Orthorhombic HfMoTi2O8 from first principles

HfMoTi2O8 was modelled from HfWTi2O8 (C222; itself made from TiO2 by substitution) by replacing W by Mo.

Structure relaxed by PBEsol in the program VASP. Also run on that structure: LDA (ABINIT). Relaxed separately: the machine-learned potential PET-OMat-S.

Computing times, on virtual CPUs of a shared server
Method | k-points | One run
PBEsol (VASP) | 6×6×6 | not given
LDA (ABINIT) | 6×6×6 | 22 min on 16 CPUs
TPSS (VASP) | 6×6×6 | not given
PET-OMat-S | n/a | under 1 s on 1 CPU
One run is the wall time to compute the 12-atom cell from scratch, at fixed geometry with those k-points, plus any analysis of its bands, orbitals and charges, which differs between methods.

The density of states is a broadened average over interpolated bands, and can be 20% or more from the value at the Fermi level itself. PBEsol often misses the gap of magnetic compounds like this one. The spins were started parallel, and another order may lie lower. A review of the runs doubts the density of states, as the average over energy may be far from the value at the Fermi level itself, and can even change the other way.

Formation energy (eV/atom): PBEsol gives −2.885
Spin moment per atom (μB): PBEsol gives 0.16, LDA gives 0.14
Volume per atom (Å³): PBEsol gives 12.28, PET-OMat-S gives 12.78
Density of states within 0.4 eV of E_F (states/eV per atom): PBEsol gives 0.38, LDA gives 0.43

It has no band gap in PBEsol, and the states at the Fermi level are mainly Mo d and Ti d. Local-orbital PBE in the program CP2K has no result, as it didn't converge within the allowed steps.

At 0 K, PET-OMat-S finds it unstable, with imaginary vibration at the zone centre (down to 97i cm⁻¹).

The crystal is orthorhombic, C222 (No. 21), with a = 5.491 Å, b = 9.785 Å, c = 5.487 Å. Its sites are O 8l (0.247, 0.047, 0.244), 4g (0, 0.206, 0), 4h (0, 0.286, 1/2); Ti 4k (1/4, 1/4, 0.253); Hf 2c (0, 1/2, 1/2); Mo 2a (0, 0, 0).